Relaxed structures: CoPd3Ni4

One point defect at a time was put into CoPd3Ni4: Ni vacancy (site 4 of 4); Pd vacancy (next to 7 Ni and 5 Pd). The perfect cell has 32 atoms. Its lattice was held, and the atoms relaxed.

CoPd3Ni4 (Pm), spin-polarized, relaxed in PBEsol:
{"group": "Pm", "cell": {"a": 6.279, "b": 2.614, "c": 6.295, "beta": 110.18}, "sites": [["Co", "1b", 0.8636, 0.5, 0.6118], ["Ni", "1a", 0.2524, 0, 0.7552], ["Ni", "1a", 0.5177, 0, 0.5137], ["Ni", "1a", 0.7547, 0, 0.2559], ["Ni", "1b", 0.6103, 0.5, 0.8598], ["Pd", "1a", 0.981, 0, 0.9827], ["Pd", "1b", 0.1312, 0.5, 0.391], ["Pd", "1b", 0.3891, 0.5, 0.1299]]}

CoPd3Ni4 (Pm), spin-polarized, relaxed in r2SCAN:
{"group": "Pm", "cell": {"a": 6.311, "b": 2.63, "c": 6.356, "beta": 109.57}, "sites": [["Co", "1b", 0.8632, 0.5, 0.6156], ["Ni", "1a", 0.256, 0, 0.7553], ["Ni", "1a", 0.5161, 0, 0.5112], ["Ni", "1a", 0.7539, 0, 0.2569], ["Ni", "1b", 0.6104, 0.5, 0.8555], ["Pd", "1a", 0.9804, 0, 0.9848], ["Pd", "1b", 0.13, 0.5, 0.3929], ["Pd", "1b", 0.39, 0.5, 0.1277]]}

A neutral Ni vacancy (site 4 of 4) in CoPd3Ni4 (Pm), 32-atom cell, spin-polarized, relaxed in PBEsol:
31
Lattice="4.1466 0 5.881 -6.2791 5.2285 0.0419 -6.2791 -5.2285 0.0419" pbc="T T T"
Pd -4.102 -1.297 0.736
Pd -4.102 1.297 0.736
Pd -10.404 -1.307 0.857
Pd -10.404 1.307 0.857
Ni -2.08 -2.6 1.522
Ni -8.351 0 1.547
Ni -2.091 0 1.545
Ni -2.08 2.6 1.522
Pd -6.278 -1.309 2.325
Pd -6.278 1.309 2.325
Pd -0.012 -1.283 2.416
Pd -0.012 1.283 2.416
Ni -4.121 0 3.045
Ni -4.139 -2.616 3.06
Ni -10.362 0 3.092
Ni -4.139 2.616 3.06
Co -2.199 -1.36 3.634
Co -2.199 1.36 3.634
Co -8.424 -1.317 3.669
Co -8.424 1.317 3.669
Ni -6.306 -2.547 4.512
Ni -6.318 0 4.5
Ni -6.306 2.547 4.512
Ni -4.294 -3.93 5.075
Ni -4.275 -1.297 5.116
Ni -4.275 1.297 5.116
Ni -4.294 3.93 5.075
Pd -2.214 -2.62 5.836
Pd -2.165 0 5.764
Pd 4.043 0 5.811
Pd -2.214 2.62 5.836

A neutral Ni vacancy (site 4 of 4) in CoPd3Ni4 (Pm), 32-atom cell, spin-polarized, relaxed in r2SCAN:
31
Lattice="4.1949 0 5.9793 -6.3113 5.2608 0.0137 -6.3113 -5.2608 0.0137" pbc="T T T"
Pd -4.106 -1.309 0.727
Pd -4.106 1.309 0.727
Pd -10.441 -1.316 0.803
Pd -10.441 1.316 0.803
Ni -8.391 0 1.53
Ni -2.098 0 1.541
Ni -2.099 -2.616 1.557
Ni -2.099 2.616 1.557
Pd -6.31 -1.316 2.342
Pd -6.31 1.316 2.342
Pd -0.018 -1.292 2.447
Pd -0.018 1.292 2.447
Ni -10.412 0 3.048
Ni -4.123 0 3.049
Ni -4.15 -2.644 3.074
Ni -4.15 2.644 3.074
Co -2.175 -1.357 3.705
Co -8.462 -1.309 3.708
Co -8.462 1.309 3.708
Co -2.175 1.357 3.705
Ni -6.292 -2.577 4.547
Ni -6.309 0 4.531
Ni -6.292 2.577 4.547
Ni -4.293 -3.965 5.088
Ni -4.273 -1.323 5.133
Ni -4.273 1.323 5.133
Ni -4.293 3.965 5.088
Pd -2.206 -2.636 5.924
Pd -2.168 0 5.852
Pd 4.077 0 5.911
Pd -2.206 2.636 5.924

A neutral Pd vacancy (next to 7 Ni and 5 Pd) in CoPd3Ni4 (Pm), 32-atom cell, spin-polarized, relaxed in PBEsol:
31
Lattice="4.1466 0 5.881 -6.2791 5.2285 0.0419 -6.2791 -5.2285 0.0419" pbc="T T T"
Pd -4.116 -1.405 0.8
Pd -10.395 -1.209 0.841
Pd -4.115 1.307 0.797
Ni -2.091 -0.016 1.512
Ni -8.411 0.068 1.544
Ni -8.411 2.546 1.544
Ni -8.37 -2.598 1.554
Pd -6.223 -3.921 2.306
Pd -6.294 -1.305 2.349
Pd -0.015 -1.309 2.308
Pd -6.296 1.307 2.35
Ni -4.127 -2.625 3.066
Ni -10.406 0.01 3.108
Ni -4.119 0.005 3.071
Ni -4.119 2.609 3.071
Co -2.164 -1.32 3.618
Co -2.125 1.307 3.607
Co -8.443 -1.295 3.66
Co -8.442 1.307 3.674
Ni -6.294 0.036 4.527
Ni -0.018 -0.003 4.461
Ni -6.294 2.578 4.527
Ni -0.018 2.617 4.461
Ni -4.275 -3.921 5.118
Ni -4.287 -1.296 5.121
Ni -4.287 3.91 5.121
Ni -4.329 1.307 5.177
Pd -2.192 -5.218 5.821
Pd -2.192 -2.624 5.821
Pd -2.214 -0.003 5.816
Pd -2.214 2.618 5.816

A neutral Pd vacancy (next to 7 Ni and 5 Pd) in CoPd3Ni4 (Pm), 32-atom cell, spin-polarized, relaxed in r2SCAN:
31
Lattice="4.1949 0 5.9793 -6.3113 5.2608 0.0137 -6.3113 -5.2608 0.0137" pbc="T T T"
Pd -4.115 -1.42 0.776
Pd -10.426 -1.211 0.79
Pd -4.123 1.315 0.787
Ni -8.417 -2.611 1.547
Ni -2.106 -0.019 1.533
Ni -8.451 0.08 1.516
Ni -8.451 2.55 1.516
Pd -6.257 -3.946 2.319
Pd -0.012 -1.314 2.346
Pd -6.324 -1.316 2.36
Pd -6.336 1.315 2.368
Ni -4.146 -2.632 3.071
Ni -10.457 0.002 3.085
Ni -4.137 0.006 3.086
Ni -4.137 2.624 3.086
Co -2.19 -3.946 3.675
Co -8.486 -1.299 3.693
Co -2.175 -1.331 3.68
Co -2.138 1.315 3.661
Ni -6.286 -2.629 4.538
Ni 0.026 -0.002 4.524
Ni -6.275 0.046 4.564
Ni -6.275 2.584 4.564
Ni -4.267 -3.946 5.148
Ni -4.274 -1.302 5.147
Ni -4.274 3.932 5.147
Ni -4.309 1.315 5.225
Pd -2.18 -5.252 5.896
Pd -2.18 -2.639 5.896
Pd -2.195 -0.003 5.896
Pd -2.195 2.634 5.896
